Computed properties of LiCuS (P-6m2)

LiCuS was built from NaCuS (P-6m2) by replacing Na by Li.

VASP relaxed the cell in r2SCAN, with PBE PAW potentials (Li_sv, S, Cu), a 520 eV cutoff, Gaussian smearing of 0.02 eV. That geometry also served for the hybrid HSE06 (VASP). A copy was also relaxed with PBEsol (VASP).

Computing times, on virtual CPUs of a shared Intel Xeon server
Method | k-points | One run
r2SCAN (VASP) | 9×9×7 | 58 s on 1 CPU
PBEsol (VASP) | 9×9×7 | 14 s on 1 CPU
revTPSS (VASP) | 9×9×7 | 73 s on 1 CPU
HSE06 (VASP) | 5×5×4 | 1.9 min on 1 CPU
r2SCAN0 (VASP) | 5×5×4 | 2.4 min on 1 CPU
RPA@r2SCAN (VASP) | n/a | 27 min on 8 CPUs
One run is the wall time to compute the 3-atom cell from scratch, at fixed geometry with those k-points, plus any analysis of its bands, orbitals and charges, which differs between methods. The RPA's time for a cell covers about twenty starts of its program, on the primitive cell and several k-meshes, which count as one run.

A machine-learned potential finds that this structure, once disturbed, distorts and gains at least 70 meV per atom. The formation energy's elemental references include the S8 molecule.

{"space_group": "P-6m2 (No. 187)", "abc_angstrom": [3.816, 3.816, 3.684], "angles": [90, 90, 120], "sites": [["Li", "1a", 0, 0, 0], ["S", "1f", 0.6667, 0.3333, 0.5], ["Cu", "1d", 0.3333, 0.6667, 0.5]]}

Property | Method and value
Band gap (eV) | r2SCAN gives 0.14, HSE06 gives 0.85, PBEsol gives 0.00
Formation energy (eV/atom) | r2SCAN gives −0.777, PBEsol gives −0.688
Volume per atom (Å³) | r2SCAN gives 15.48, PBEsol gives 15.20
Bulk modulus (GPa) | PBEsol gives 60
Shear modulus (GPa) | PBEsol gives 11
Highest TO phonon at Γ (cm⁻¹) | PBEsol gives 314

r2SCAN0 typically makes a semiconductor's gap 0.7 eV too wide. The hybrid r2SCAN0 in the program VASP disagrees on the band gap, giving 1.67 eV.

At 0 K, PBEsol finds no imaginary vibration at the zone centre, though the machine-learned potential PET-OMat-S finds it unstable, with imaginary vibration in a supercell of 24 atoms (down to 54i cm⁻¹). The RPA's numerical error is about 5 meV per atom in a crystal with a clear gap and 15 in one without, or at times three times that, so it doesn't resolve smaller differences. In RPA@r2SCAN (VASP), at the r2SCAN geometry, this crystal's formation energy from the elements is −0.815 eV/atom.